Relaxed structures: RuCoSi4

In RuCoSi4, every Co atom was replaced by Ni or Pd. Each began in the structure of RuCoSi4, and the atoms and the lattice relaxed within its symmetry.

RuPdSi4 (R-3m), held on the lattice of RuCoSi4, relaxed in PBEsol (VASP):
{"group": "R-3m", "cell": {"a": 3.735, "c": 20.283}, "sites": [["Pd", "3a", 0, 0, 0], ["Ru", "3b", 0, 0, 0.5], ["Si", "6c", 0, 0, 0.12], ["Si", "6c", 0, 0, 0.3842]]}
